Relaxed structures: In2Ga6Se5S3

The amount of Cd in In2Ga6Se5S3 was varied, by putting it in place of one Ga atom (site 2 of 6) in cells of 48 and 16 atoms. In each cell the atoms and the lattice relaxed.

In2Ga6Se5S3 (P3m1), relaxed in PBE+D3(BJ) (VASP):
{"group": "P3m1", "cell": {"a": 3.762, "c": 31.88}, "sites": [["Ga", "1a", 0, 0, 0.4605], ["Ga", "1a", 0, 0, 0.5373], ["Ga", "1a", 0, 0, 0.957], ["Ga", "1b", "1/3", "2/3", 0.2175], ["Ga", "1b", "1/3", "2/3", 0.2941], ["Ga", "1c", "2/3", "1/3", 0.7019], ["In", "1a", 0, 0, 0.0392], ["In", "1c", "2/3", "1/3", 0.7841], ["S", "1a", 0, 0, 0.67], ["S", "1b", "1/3", "2/3", 0.4289], ["S", "1c", "2/3", "1/3", 0.9251], ["Se", "1a", 0, 0, 0.1804], ["Se", "1a", 0, 0, 0.3312], ["Se", "1a", 0, 0, 0.8292], ["Se", "1b", "1/3", "2/3", 0.5744], ["Se", "1c", "2/3", "1/3", 0.0842]]}

In2Ga6Se5S3 (P3m1), relaxed in r2SCAN+D4 (VASP):
{"group": "P3m1", "cell": {"a": 3.751, "c": 32.398}, "sites": [["Ga", "1a", 0, 0, 0.461], ["Ga", "1a", 0, 0, 0.5363], ["Ga", "1a", 0, 0, 0.9574], ["Ga", "1b", "1/3", "2/3", 0.2197], ["Ga", "1b", "1/3", "2/3", 0.2947], ["Ga", "1c", "2/3", "1/3", 0.7021], ["In", "1a", 0, 0, 0.0381], ["In", "1c", "2/3", "1/3", 0.7828], ["S", "1a", 0, 0, 0.6713], ["S", "1b", "1/3", "2/3", 0.4306], ["S", "1c", "2/3", "1/3", 0.9266], ["Se", "1a", 0, 0, 0.1839], ["Se", "1a", 0, 0, 0.3305], ["Se", "1a", 0, 0, 0.8264], ["Se", "1b", "1/3", "2/3", 0.572], ["Se", "1c", "2/3", "1/3", 0.0818]]}

Cd substituting for Ga (site 2 of 6) in In2Ga6Se5S3 (P3m1), 5.56% Cd, spin-polarized, relaxed in PBE+D3(BJ) (VASP):
{"group": "P31m", "cell": {"a": 6.56, "c": 31.506}, "sites": [["Cd", "1a", 0, 0, 0.5401], ["Ga", "1a", 0, 0, 0.4583], ["Ga", "1a", 0, 0, 0.9563], ["Ga", "2b", "1/3", "2/3", 0.4606], ["Ga", "2b", "1/3", "2/3", 0.5389], ["Ga", "2b", "1/3", "2/3", 0.9563], ["Ga", "3c", 0, 0.3337, 0.2179], ["Ga", "3c", 0, 0.3337, 0.2956], ["Ga", "3c", 0, 0.6672, 0.7], ["In", "1a", 0, 0, 0.0395], ["In", "2b", "1/3", "2/3", 0.0395], ["In", "3c", 0, 0.667, 0.7833], ["S", "1a", 0, 0, 0.6683], ["S", "2b", "1/3", "2/3", 0.6686], ["S", "3c", 0, 0.3389, 0.4276], ["S", "3c", 0, 0.6667, 0.9245], ["Se", "1a", 0, 0, 0.1809], ["Se", "1a", 0, 0, 0.3323], ["Se", "1a", 0, 0, 0.8285], ["Se", "2b", "1/3", "2/3", 0.1808], ["Se", "2b", "1/3", "2/3", 0.3326], ["Se", "2b", "1/3", "2/3", 0.8284], ["Se", "3c", 0, 0.3583, 0.5762], ["Se", "3c", 0, 0.6667, 0.0847]]}

Cd substituting for Ga (site 2 of 6) in In2Ga6Se5S3 (P3m1), 16.7% Cd, spin-polarized, relaxed in PBE+D3(BJ) (VASP) (doubtful):
16
Lattice="3.7778 0 0 -1.8889 3.2717 0 0 0 31.8428" pbc="T T T"
In 0 0 1.245
Se 1.889 1.091 2.675
Se 0 0 5.71
Ga 0 2.181 6.885
Ga 0 2.181 9.332
Se 0 0 10.501
S 0 2.181 13.496
Ga 0 0 14.527
Cd 0 0 17.115
Se 0 2.181 18.603
S 0 0 21.385
Ga 1.889 1.091 22.381
In 1.889 1.091 25.004
Se 0 0 26.433
S 1.889 1.091 29.462
Ga 0 0 30.466
